Relaxed structures: KLaHfTiO6

In KLaHfTiO6, every Ti atom was replaced by Zr, Ru or Pb. Each began in the structure of KLaHfTiO6, and the atoms and the lattice relaxed within its symmetry.

KLaHfTiO6 (F-43m), unstable to distortion according to a learned potential, relaxed in PBEsol (VASP):
{"group": "F-43m", "cell": {"a": 7.967}, "sites": [["Hf", "4a", 0, 0, 0], ["K", "4c", 0.25, 0.25, 0.25], ["La", "4d", 0.25, 0.25, 0.75], ["O", "24f", 0, 0, 0.2562], ["Ti", "4b", 0, 0, 0.5]]}

KLaHfPbO6 (F-43m), held on the lattice of KLaHfTiO6, relaxed in PBEsol (VASP):
{"group": "F-43m", "cell": {"a": 7.967}, "sites": [["Hf", "4a", 0, 0, 0], ["K", "4c", 0.25, 0.25, 0.25], ["La", "4d", 0.25, 0.25, 0.75], ["O", "24f", 0, 0, 0.2457], ["Pb", "4b", 0, 0, 0.5]]}
